Hexagonal TiNi2 from first principles

The starting structure is a calculated one from the Alexandria database (agm002191236).

Our DFT code relaxed the cell in r2SCAN, with our DFT code's soft PAW datasets, plane waves to 500 eV, Gaussian smearing of 0.1 eV. That geometry also served for the hybrid HSE06 (our DFT code). A copy was also relaxed with PBEsol (our DFT code) and the machine-learned potential PET-OMat-S.

Computing times, on virtual CPUs of a shared AMD EPYC server
Method | k-points | One run
r2SCAN (our DFT code) | 8×8×4 | 45 s on 1 CPU
r2SCAN (VASP) | 8×8×4 | not given
PBEsol (our DFT code) | 8×8×4 | 29 s on 1 CPU
r2SCAN+rVV10 (our DFT code) | 8×8×4 | 28 s on 1 CPU
HSE06 (our DFT code) | 8×8×4 | 57 s on 8 CPUs
HSE03 (our DFT code) | 8×8×4 | 53 s on 8 CPUs
PET-OMat-S | n/a | under 1 s on 1 CPU
One run is the wall time to compute the 12-atom cell from scratch, at fixed geometry with those k-points, plus any analysis of its bands, orbitals and charges, which differs between methods.

The properties listed below are for a state with no moment on Ni. HSE06 tends to make a metal's bands too wide and its moments too large, so a GGA is often nearer to measurement. The density of states is a broadened average over interpolated bands, and can be 20% or more from the value at the Fermi level itself.

The crystal is hexagonal, P63/mmc (No. 194), with a = 4.701 Å, c = 7.667 Å. Its sites are Ti 4f (1/3, 2/3, 0.061); Ni 2a (0, 0, 0), 6h (0.3361, 0.1681, 1/4).

Property | r2SCAN | HSE06 | PBEsol | PET-OMat-S
Formation energy (eV/atom) | −0.336 | n/a | −0.376 | −0.366
Volume per atom (Å³) | 12.23 | n/a | 12.07 | 12.46
Bulk modulus (GPa) | n/a | n/a | 203 | 183
Density of states within 0.4 eV of E_F (states/eV per atom) | 1.28 | 0.80 | 1.35 | n/a
Shear modulus (GPa) | n/a | n/a | 72 | 64
Debye temperature from elasticity (K) | n/a | n/a | 450 | 427
Highest phonon at Γ (cm⁻¹) | n/a | n/a | 404 | 397

It has no band gap in r2SCAN, and the states at the Fermi level are mainly Ti d and Ni d. It has none in HSE06 or HSE03 either.

At 0 K, PBEsol finds it unstable, with imaginary vibration at the zone centre (down to 45i cm⁻¹).